Relaxed structures: Zn3Al2Sn3N8

One point defect at a time was put into Zn3Al2Sn3N8: N vacancy (site 3 of 8); Al vacancy (site 2 of 2); Zn interstitial. The perfect cell has 32 atoms. Its lattice was held, and the atoms relaxed.

Zn3Al2Sn3N8 (Pm), relaxed in r2SCAN:
{"group": "Pm", "cell": {"a": 5.764, "b": 3.336, "c": 10.767, "beta": 90.0}, "sites": [["Al", "1a", 0.0128, 0, 0.7609], ["Al", "1b", 0.4892, 0.5, 0.7644], ["N", "1a", 0.0012, 0, 0.9313], ["N", "1a", 0.0017, 0, 0.4448], ["N", "1a", 0.6645, 0, 0.704], ["N", "1a", 0.6716, 0, 0.1838], ["N", "1b", 0.1625, 0.5, 0.1837], ["N", "1b", 0.1688, 0.5, 0.7036], ["N", "1b", 0.4965, 0.5, 0.4376], ["N", "1b", 0.5001, 0.5, 0.9347], ["Sn", "1a", 0.0027, 0, 0.2533], ["Sn", "1a", 0.667, 0, 0.5138], ["Sn", "1b", 0.4991, 0.5, 0.2393], ["Zn", "1a", 0.6704, 0, 0.9706], ["Zn", "1b", 0.1623, 0.5, 0.5198], ["Zn", "1b", 0.163, 0.5, 0.9729]]}

Zn3Al2Sn3N8 (Pm), relaxed in PBEsol:
{"group": "Pm", "cell": {"a": 5.748, "b": 3.329, "c": 10.757, "beta": 90.01}, "sites": [["Al", "1a", 0.0125, 0, 0.7605], ["Al", "1b", 0.4896, 0.5, 0.7644], ["N", "1a", 0.0014, 0, 0.932], ["N", "1a", 0.0035, 0, 0.4456], ["N", "1a", 0.6652, 0, 0.7047], ["N", "1a", 0.672, 0, 0.1807], ["N", "1b", 0.162, 0.5, 0.1807], ["N", "1b", 0.1686, 0.5, 0.7032], ["N", "1b", 0.494, 0.5, 0.4382], ["N", "1b", 0.5002, 0.5, 0.9358], ["Sn", "1a", 0.0028, 0, 0.2535], ["Sn", "1a", 0.667, 0, 0.514], ["Sn", "1b", 0.499, 0.5, 0.2397], ["Zn", "1a", 0.6703, 0, 0.9719], ["Zn", "1b", 0.1622, 0.5, 0.5197], ["Zn", "1b", 0.163, 0.5, 0.9739]]}

A neutral N vacancy (site 3 of 8) in Zn3Al2Sn3N8 (Pm), 32-atom cell, relaxed in r2SCAN:
31
Lattice="-5.7637 -3.3358 0 5.7637 -3.3358 0 -0.0001 3.3358 10.7675" pbc="T T T"
Zn -0.93 -4.974 0.236
Zn -0.93 -1.697 0.236
Zn 1.862 -3.336 0.256
Zn -3.857 -3.336 0.394
N -0.015 -3.336 0.767
N -2.885 -1.659 0.751
N 2.879 -1.677 0.751
N -0.018 0 0.774
Al 3.031 -1.863 2.514
Al -2.733 -1.473 2.514
Al -0.289 0 2.536
Al -0.083 -3.336 2.566
N -0.978 -5.013 3.236
N 1.939 -3.336 3.231
N -0.978 -1.659 3.236
Sn 1.918 0 4.988
Zn -0.938 -1.656 5.246
Zn 4.826 -1.679 5.246
Sn 1.927 -3.336 5.3
N -0.014 -3.336 5.988
N -2.874 -1.699 6.03
N 2.89 -1.637 6.03
N 0.031 0 5.956
Sn 0.011 0 8.013
Sn -0.007 -3.336 8.071
Sn -2.872 -1.673 8.152
Sn 2.891 -1.663 8.152
N -0.933 -1.656 8.801
N -3.854 0 8.802
N 1.907 0 8.825
N -0.933 1.656 8.801

A neutral N vacancy (site 3 of 8) in Zn3Al2Sn3N8 (Pm), 32-atom cell, relaxed in PBEsol:
31
Lattice="-5.7479 -3.3291 0.0003 5.7479 -3.3291 -0.0003 -0.0005 3.3291 10.7571" pbc="T T T"
Zn -0.93 -4.965 0.235
Zn 1.864 -3.329 0.249
Zn -0.93 -1.693 0.235
Zn -3.846 -3.329 0.37
N -2.877 -1.657 0.742
N 2.87 -1.672 0.741
N -0.012 -3.329 0.758
N -0.017 0 0.762
Al 3.011 -1.844 2.524
Al -2.737 -1.485 2.524
Al -0.278 0 2.543
Al -0.077 -3.329 2.574
N -0.972 -4.996 3.24
N 1.917 -3.329 3.225
N -0.972 -1.662 3.24
Sn 1.91 0 4.945
Zn -0.936 -1.654 5.241
Zn 4.812 -1.675 5.241
Sn 1.919 -3.329 5.294
N 0.025 0 5.933
N -0.025 -3.329 5.985
N -2.859 -1.701 6.011
N 2.889 -1.628 6.011
Sn 0.012 0 7.994
Sn -0.005 -3.329 8.07
Sn -2.862 -1.666 8.131
Sn 2.886 -1.663 8.131
N -0.927 -1.651 8.823
N -3.842 0 8.839
N 1.905 0 8.836
N -0.927 1.651 8.823

A neutral Al vacancy (site 2 of 2) in Zn3Al2Sn3N8 (Pm), 32-atom cell, relaxed in r2SCAN:
31
Lattice="-5.7637 -3.3358 0 5.7637 -3.3358 0 -0.0001 3.3358 10.7675" pbc="T T T"
N -2.893 -1.668 0.059
Zn -0.975 -5.004 0.263
Zn -3.864 -3.343 0.368
Zn 1.9 -3.328 0.368
Zn -0.941 -1.668 0.365
N 2.869 -1.668 0.75
N -0.016 -3.355 0.768
N -0.016 0.019 0.768
Al -0.016 -3.386 2.647
Al 2.896 -1.668 2.626
Al -0.016 0.051 2.647
N -0.987 -5.004 3.207
N 1.806 -3.149 3.236
N 1.806 -0.187 3.236
N -0.583 -1.668 3.259
Zn -0.939 -1.668 5.147
Sn 1.938 -3.278 5.236
Zn 4.761 -1.668 5.216
Sn 1.938 -0.058 5.236
N -0.02 -3.342 5.939
N -2.837 -1.668 5.942
N -0.02 0.006 5.939
N 2.898 -1.668 6.182
Sn -0.028 -3.344 7.965
Sn -2.879 -1.668 8.035
Sn -0.028 0.009 7.965
Sn 2.869 -1.668 8.719
N -3.914 -0.091 8.716
N 1.85 0.091 8.716
N -0.96 -1.668 8.761
N -0.86 1.668 8.765

A neutral Al vacancy (site 2 of 2) in Zn3Al2Sn3N8 (Pm), 32-atom cell, relaxed in PBEsol:
31
Lattice="-5.7479 -3.3291 0.0003 5.7479 -3.3291 -0.0003 -0.0005 3.3291 10.7571" pbc="T T T"
N -2.888 -1.665 0.051
Zn -0.971 -4.994 0.25
Zn -3.857 -3.342 0.338
Zn 1.891 -3.316 0.338
Zn -0.937 -1.665 0.343
N 2.861 -1.665 0.736
N -0.017 -3.348 0.757
N -0.017 0.018 0.757
Al -0.02 -3.378 2.641
Al 2.893 -1.665 2.616
Al -0.02 0.049 2.641
N -0.984 -4.994 3.213
N 1.806 -3.144 3.233
N 1.806 -0.185 3.233
N -0.58 -1.665 3.262
Zn -0.932 -1.665 5.139
Sn 1.932 -3.27 5.234
Zn 4.747 -1.665 5.212
Sn 1.932 -0.059 5.234
N -0.031 -3.337 5.929
N -2.816 -1.665 5.932
N -0.031 0.008 5.929
N 2.897 -1.665 6.202
Sn -0.029 -3.338 7.959
Sn -2.872 -1.665 8.027
Sn -0.029 0.009 7.959
Sn 2.861 -1.665 8.684
N -3.908 -0.098 8.746
N 1.84 0.098 8.746
N -0.956 -1.665 8.778
N -0.849 1.665 8.792

A neutral Zn interstitial in Zn3Al2Sn3N8 (Pm), 32-atom cell, relaxed in r2SCAN:
33
Lattice="-5.7637 -3.3358 0 5.7637 -3.3358 0 -0.0001 3.3358 10.7675" pbc="T T T"
Zn 1.2 -5.077 0.301
Zn 3.83 -3.439 0.617
N 0.141 -3.335 0.646
N 0.103 -0.063 0.687
N -2.785 -1.758 0.83
N 3.076 -1.686 0.828
Al 0.052 -3.376 2.538
Al -2.729 -1.784 2.65
Al 0.087 -0.073 2.601
Al 3.055 -1.688 2.666
N -0.807 -5.056 3.061
N 2.005 -3.407 3.119
N -0.842 -1.733 3.122
N -3.745 -3.406 3.167
Zn -0.903 -1.735 5.143
Zn 4.915 -1.721 5.073
Sn 1.944 -3.425 5.192
Sn 1.988 -0.093 5.242
N 3.037 -1.786 5.738
N 0.019 -0.043 5.814
N 0.008 -3.404 5.913
N -2.81 -1.737 5.892
Zn -2.95 -1.654 7.905
Sn 0.021 -0.048 7.868
Sn -0.084 -3.373 7.978
Sn 2.574 -1.626 8.035
N -1.062 -1.663 8.591
N -1.145 1.575 8.611
N -3.979 -0.144 8.865
N 1.732 0.351 8.971
Zn -1.118 -1.364 10.516
Zn -1.358 1.003 10.552
Sn 1.339 1.728 10.571

A neutral Zn interstitial in Zn3Al2Sn3N8 (Pm), 32-atom cell, relaxed in PBEsol:
33
Lattice="-5.7479 -3.3291 0.0003 5.7479 -3.3291 -0.0003 -0.0005 3.3291 10.7571" pbc="T T T"
Zn 1.194 -5.095 0.313
Zn 3.833 -3.432 0.634
N 0.157 -3.338 0.637
N 0.104 -0.073 0.686
N -2.779 -1.752 0.831
N 3.08 -1.678 0.819
Al 0.062 -3.364 2.539
Al 0.091 -0.07 2.603
Al -2.719 -1.767 2.659
Al 3.049 -1.678 2.663
N -0.799 -5.039 3.063
N 2.009 -3.382 3.12
N -0.833 -1.726 3.121
N -3.733 -3.391 3.161
Zn -0.897 -1.727 5.131
Zn 4.898 -1.7 5.064
Sn 1.939 -3.386 5.198
Sn 1.981 -0.065 5.233
N 3.036 -1.744 5.775
N 0.007 -0.036 5.798
N -0.005 -3.389 5.898
N -2.789 -1.708 5.881
Sn -0.018 -0.04 7.85
Zn -2.953 -1.658 7.876
Sn -0.095 -3.368 7.967
Sn 2.558 -1.651 8.051
N -1.082 -1.661 8.576
N -1.148 1.571 8.627
N -3.985 -0.196 8.874
N 1.746 0.288 8.901
Zn -1.109 -1.367 10.488
Sn 1.338 1.692 10.548
Zn -1.352 0.997 10.555
